Relaxed structures: Al13Os4

In Al13Os4, one Al atom in 26 (site 7 of 7) was replaced by Fe, Cd or Sn. All runs used one cell of 34 atoms, in which the atoms and the lattice relaxed.

Al13Os4 (P-1), relaxed in PBE:
{"group": "P-1", "cell": {"a": 4.237, "b": 7.825, "c": 9.113, "alpha": 64.9, "beta": 76.57, "gamma": 90.0}, "sites": [["Al", "1d", 0.5, 0, 0], ["Al", "2i", 0.0853, 0.5683, 0.8295], ["Al", "2i", 0.1302, 0.1575, 0.7397], ["Al", "2i", 0.2068, 0.9164, 0.5863], ["Al", "2i", 0.2596, 0.6172, 0.4807], ["Al", "2i", 0.4119, 0.634, 0.1764], ["Al", "2i", 0.4126, 0.2018, 0.1749], ["Os", "2i", 0.0085, 0.8048, 0.9829], ["Os", "2i", 0.2944, 0.2917, 0.4112]]}

Fe substituting for Al (site 7 of 7) in Al13Os4 (P-1), 1 in 26, spin-polarized, relaxed in PBE:
{"group": "P-1", "cell": {"a": 8.554, "b": 8.843, "c": 9.075, "alpha": 61.19, "beta": 76.38, "gamma": 61.09}, "sites": [["Al", "1a", 0, 0, 0], ["Al", "2i", 0.0072, 0.5683, 0.8315], ["Al", "2i", 0.0701, 0.615, 0.4824], ["Al", "2i", 0.1019, 0.0852, 0.415], ["Al", "2i", 0.1413, 0.6314, 0.1712], ["Al", "2i", 0.1463, 0.7958, 0.825], ["Al", "2i", 0.2507, 0.1509, 0.7429], ["Al", "2i", 0.2751, 0.8466, 0.2569], ["Al", "2i", 0.3636, 0.3565, 0.8306], ["Al", "2i", 0.3637, 0.1836, 0.1793], ["Al", "2i", 0.3965, 0.9136, 0.5798], ["Al", "2i", 0.4237, 0.3933, 0.5115], ["Al", "2i", 0.4917, 0.4309, 0.1683], ["Fe", "1d", 0.5, 0, 0], ["Os", "2i", 0.1443, 0.1963, 0.0164], ["Os", "2i", 0.251, 0.7035, 0.5866], ["Os", "2i", 0.2514, 0.2899, 0.4117], ["Os", "2i", 0.3493, 0.8024, 0.9848]]}

Cd substituting for Al (site 7 of 7) in Al13Os4 (P-1), 1 in 26, relaxed in PBE:
{"group": "P-1", "cell": {"a": 8.533, "b": 9.002, "c": 9.084, "alpha": 60.69, "beta": 76.4, "gamma": 61.71}, "sites": [["Al", "1a", 0, 0, 0], ["Al", "2i", 0.0093, 0.568, 0.8288], ["Al", "2i", 0.0713, 0.6163, 0.4818], ["Al", "2i", 0.1071, 0.0817, 0.4094], ["Al", "2i", 0.1407, 0.6316, 0.1738], ["Al", "2i", 0.1472, 0.7931, 0.8247], ["Al", "2i", 0.2282, 0.1576, 0.7426], ["Al", "2i", 0.2572, 0.8429, 0.2568], ["Al", "2i", 0.3511, 0.211, 0.1731], ["Al", "2i", 0.3584, 0.3712, 0.8242], ["Al", "2i", 0.3935, 0.9181, 0.591], ["Al", "2i", 0.4285, 0.3839, 0.5175], ["Al", "2i", 0.4916, 0.4322, 0.171], ["Cd", "1d", 0.5, 0, 0], ["Os", "2i", 0.1385, 0.2033, 0.0203], ["Os", "2i", 0.2497, 0.7085, 0.5854], ["Os", "2i", 0.2511, 0.2915, 0.4136], ["Os", "2i", 0.3519, 0.7969, 0.9792]]}

Sn substituting for Al (site 7 of 7) in Al13Os4 (P-1), 1 in 26, relaxed in PBE:
{"group": "P-1", "cell": {"a": 8.563, "b": 8.986, "c": 9.1, "alpha": 60.79, "beta": 76.41, "gamma": 61.56}, "sites": [["Al", "1a", 0, 0, 0], ["Al", "2i", 0.0103, 0.568, 0.8276], ["Al", "2i", 0.0742, 0.613, 0.4829], ["Al", "2i", 0.1068, 0.0825, 0.4133], ["Al", "2i", 0.1402, 0.6328, 0.1752], ["Al", "2i", 0.1454, 0.796, 0.8243], ["Al", "2i", 0.2193, 0.1615, 0.7394], ["Al", "2i", 0.2499, 0.8406, 0.2606], ["Al", "2i", 0.3469, 0.2191, 0.1724], ["Al", "2i", 0.3575, 0.3755, 0.8192], ["Al", "2i", 0.3943, 0.9185, 0.5915], ["Al", "2i", 0.4329, 0.3764, 0.5213], ["Al", "2i", 0.4921, 0.4326, 0.1723], ["Os", "2i", 0.142, 0.201, 0.0206], ["Os", "2i", 0.2484, 0.7103, 0.5866], ["Os", "2i", 0.2502, 0.2928, 0.4144], ["Os", "2i", 0.3535, 0.7997, 0.9779], ["Sn", "1d", 0.5, 0, 0]]}
